Relaxed structures: Cu3SbSe4

The amount of Mo in Cu3SbSe4 was varied, by putting it in place of one Cu atom (site 1 of 2) in cells of 40 and 16 atoms. In each cell the atoms and the lattice relaxed.

Mo substituting for Cu (site 1 of 2) in Cu3SbSe4 (I-42m), 6.67% Mo, relaxed in r2SCAN:
{"group": "I-4", "cell": {"a": 12.855, "c": 11.184}, "sites": [["Cu", "2c", 0, 0.5, 0.25], ["Cu", "2d", 0, 0.5, 0.75], ["Cu", "8g", 0.0919, 0.7965, 0.2477], ["Cu", "8g", 0.1043, 0.7975, 0.7428], ["Cu", "8g", 0.1094, 0.298, 0.5013], ["Mo", "2a", 0, 0, 0], ["Sb", "2b", 0, 0, 0.5], ["Sb", "8g", 0.1053, 0.3091, 0.9972], ["Se", "8g", 0.0286, 0.655, 0.6353], ["Se", "8g", 0.0422, 0.1326, 0.8615], ["Se", "8g", 0.0551, 0.1602, 0.3701], ["Se", "8g", 0.0567, 0.6453, 0.1302], ["Se", "8g", 0.2415, 0.2484, 0.6418]]}

Mo substituting for Cu (site 1 of 2) in Cu3SbSe4 (I-42m), 6.67% Mo, relaxed in PBEsol:
{"group": "I-4", "cell": {"a": 12.745, "c": 11.087}, "sites": [["Cu", "2c", 0, 0.5, 0.25], ["Cu", "2d", 0, 0.5, 0.75], ["Cu", "8g", 0.0931, 0.7961, 0.2482], ["Cu", "8g", 0.1028, 0.7977, 0.7435], ["Cu", "8g", 0.1092, 0.2974, 0.5003], ["Mo", "2a", 0, 0, 0], ["Sb", "2b", 0, 0, 0.5], ["Sb", "8g", 0.1052, 0.309, 0.9968], ["Se", "8g", 0.0267, 0.6556, 0.6368], ["Se", "8g", 0.0433, 0.1332, 0.8606], ["Se", "8g", 0.0556, 0.1618, 0.3678], ["Se", "8g", 0.0584, 0.6446, 0.1313], ["Se", "8g", 0.2401, 0.25, 0.6424]]}

Mo substituting for Cu (site 1 of 2) in Cu3SbSe4 (I-42m), 6.67% Mo, relaxed in r2SCAN+D3(BJ)-ATM:
{"group": "I-4", "cell": {"a": 12.798, "c": 11.122}, "sites": [["Cu", "2c", 0, 0.5, 0.25], ["Cu", "2d", 0, 0.5, 0.75], ["Cu", "8g", 0.0919, 0.7966, 0.2475], ["Cu", "8g", 0.1038, 0.7977, 0.7432], ["Cu", "8g", 0.1099, 0.298, 0.5013], ["Mo", "2a", 0, 0, 0], ["Sb", "2b", 0, 0, 0.5], ["Sb", "8g", 0.1053, 0.3091, 0.9965], ["Se", "8g", 0.0282, 0.6553, 0.6356], ["Se", "8g", 0.0425, 0.1328, 0.8607], ["Se", "8g", 0.0552, 0.1604, 0.3702], ["Se", "8g", 0.0567, 0.6453, 0.1301], ["Se", "8g", 0.2418, 0.2485, 0.642]]}

Mo substituting for Cu (site 1 of 2) in Cu3SbSe4 (I-42m), 6.67% Mo, relaxed in HSE06:
{"group": "I-4", "cell": {"a": 12.876, "c": 11.306}, "sites": [["Cu", "2c", 0, 0.5, 0.25], ["Cu", "2d", 0, 0.5, 0.75], ["Cu", "8g", 0.0908, 0.7993, 0.2459], ["Cu", "8g", 0.1076, 0.2998, 0.5024], ["Cu", "8g", 0.1087, 0.796, 0.7397], ["Mo", "2a", 0, 0, 0], ["Sb", "2b", 0, 0, 0.5], ["Sb", "8g", 0.1047, 0.306, 0.0006], ["Se", "8g", 0.0364, 0.6522, 0.6304], ["Se", "8g", 0.0377, 0.1337, 0.8652], ["Se", "8g", 0.0532, 0.1553, 0.3736], ["Se", "8g", 0.0534, 0.6474, 0.1296], ["Se", "8g", 0.2425, 0.2459, 0.6399]]}

Mo substituting for Cu (site 1 of 2) in Cu3SbSe4 (I-42m), 16.7% Mo, spin-polarized, relaxed in r2SCAN:
16
Lattice="2.9616 2.9616 -5.4568 2.9616 2.9616 5.4568 5.8428 -5.8428 0" pbc="T T T"
Sb 5.883 0.04 -5.446
Mo 2.962 2.962 -5.263
Se 7.499 -1.575 -3.735
Se 4.267 1.656 -3.735
Se 4.45 -1.392 -1.508
Se 7.316 1.473 -1.508
Se 1.221 1.221 -1.45
Se 4.703 4.703 -1.45
Sb 2.962 2.962 -0.182
Cu 5.883 0.04 -0.132
Se 7.284 -1.36 1.322
Se 4.482 1.441 1.322
Cu 5.962 -2.797 2.713
Cu 8.72 -0.039 2.713
Cu 3.046 0.119 2.713
Cu 5.804 2.878 2.713

Mo substituting for Cu (site 1 of 2) in Cu3SbSe4 (I-42m), 16.7% Mo, spin-polarized, relaxed in PBEsol:
16
Lattice="2.9618 2.9618 -5.327 2.9618 2.9618 5.327 5.7824 -5.7824 0" pbc="T T T"
Sb 5.853 0.071 -5.293
Mo 2.962 2.962 -5.095
Se 7.448 -1.524 -3.585
Se 4.258 1.666 -3.585
Se 4.429 -1.353 -1.477
Se 7.277 1.495 -1.477
Se 1.199 1.199 -1.409
Se 4.725 4.725 -1.409
Sb 2.962 2.962 -0.277
Cu 5.853 0.071 -0.148
Se 7.239 -1.315 1.266
Se 4.467 1.456 1.266
Cu 5.932 -2.739 2.642
Cu 8.663 -0.008 2.642
Cu 3.043 0.15 2.642
Cu 5.774 2.88 2.642

Mo substituting for Cu (site 1 of 2) in Cu3SbSe4 (I-42m), 16.7% Mo, spin-polarized, relaxed in r2SCAN+D3(BJ)-ATM:
16
Lattice="2.9612 2.9612 -5.39 2.9612 2.9612 5.39 5.8175 -5.8175 0" pbc="T T T"
Sb 5.87 0.052 -5.359
Mo 2.961 2.961 -5.173
Se 7.474 -1.552 -3.651
Se 4.266 1.657 -3.651
Se 4.43 -1.387 -1.49
Se 7.31 1.492 -1.49
Se 1.21 1.21 -1.43
Se 4.712 4.712 -1.43
Sb 2.961 2.961 -0.226
Cu 5.87 0.052 -0.148
Se 7.269 -1.346 1.285
Se 4.471 1.451 1.285
Cu 5.953 -2.771 2.675
Cu 8.694 -0.031 2.675
Cu 3.046 0.136 2.675
Cu 5.786 2.876 2.675

Mo substituting for Cu (site 1 of 2) in Cu3SbSe4 (I-42m), 16.7% Mo, spin-polarized, relaxed in HSE06:
16
Lattice="2.9735 2.9735 -5.4817 2.9735 2.9735 5.4817 5.8971 -5.8971 0" pbc="T T T"
Sb 5.922 0.025 -5.451
Mo 2.974 2.974 -5.277
Se 7.56 -1.613 -3.779
Se 4.284 1.663 -3.779
Se 4.435 -1.462 -1.502
Se 7.409 1.512 -1.502
Se 1.223 1.223 -1.417
Se 4.724 4.724 -1.417
Sb 2.974 2.974 -0.191
Cu 5.922 0.025 -0.143
Se 7.375 -1.428 1.293
Se 4.469 1.478 1.293
Cu 6.028 -2.821 2.727
Cu 8.768 -0.081 2.727
Cu 3.076 0.131 2.727
Cu 5.816 2.871 2.727
